Relaxed structures: AuIn2

The outermost plane of Au on both faces of a (110) film of AuIn2 was replaced by Li, Cd or Pt. The film has 12 atoms in its cell. They relaxed, at the in-plane lattice that an earlier step gave it.

A (110) film of AuIn2, about 9 Å thick, relaxed in PBEsol (VASP):
12
Lattice="4.6171 0 0 0 6.5295 0 0 0 19.9257" pbc="T T F"
In 0 1.561 6.325
In 0 4.969 6.325
Au 2.309 3.265 6.518
Au 0 0 8.848
In 2.309 1.619 8.765
In 2.309 4.91 8.765
Au 2.309 3.265 11.078
In 0 1.645 11.16
In 0 4.884 11.16
Au 0 0 13.408
In 2.309 1.704 13.601
In 2.309 4.826 13.601

A (110) film of AuIn2, about 9 Å thick, with Li for the outermost Au, relaxed in PBEsol (VASP):
12
Lattice="4.6171 0 0 0 6.5295 0 0 0 20.2612" pbc="T T F"
Li 2.309 3.265 6.14
In 0 1.526 6.713
In 0 5.003 6.713
In 2.309 1.667 8.769
In 2.309 4.863 8.769
Au 0 0 9.202
Au 2.309 3.265 11.059
In 0 1.598 11.492
In 0 4.932 11.492
In 2.309 1.739 13.548
In 2.309 4.791 13.548
Li 0 0 14.121

A (110) film of AuIn2, about 9 Å thick, with Cd for the outermost Au, relaxed in PBEsol (VASP):
12
Lattice="4.6171 0 0 0 6.5295 0 0 0 20.2612" pbc="T T F"
Cd 2.309 3.265 6.392
In 0 1.495 6.545
In 0 5.035 6.545
In 2.309 1.626 8.918
In 2.309 4.904 8.918
Au 0 0 9.048
Au 2.309 3.265 11.213
In 0 1.639 11.343
In 0 4.891 11.343
In 2.309 1.77 13.716
In 2.309 4.76 13.716
Cd 0 0 13.869

A (110) film of AuIn2, about 9 Å thick, with Pt for the outermost Au, relaxed in PBEsol (VASP):
12
Lattice="4.6171 0 0 0 6.5295 0 0 0 20.2612" pbc="T T F"
In 0 1.719 6.654
In 0 4.81 6.654
Pt 2.309 3.265 6.872
Au 0 0 8.971
In 2.309 1.608 8.972
In 2.309 4.921 8.972
In 0 1.657 11.289
Au 2.309 3.265 11.29
In 0 4.873 11.289
Pt 0 0 13.389
In 2.309 1.545 13.607
In 2.309 4.984 13.607
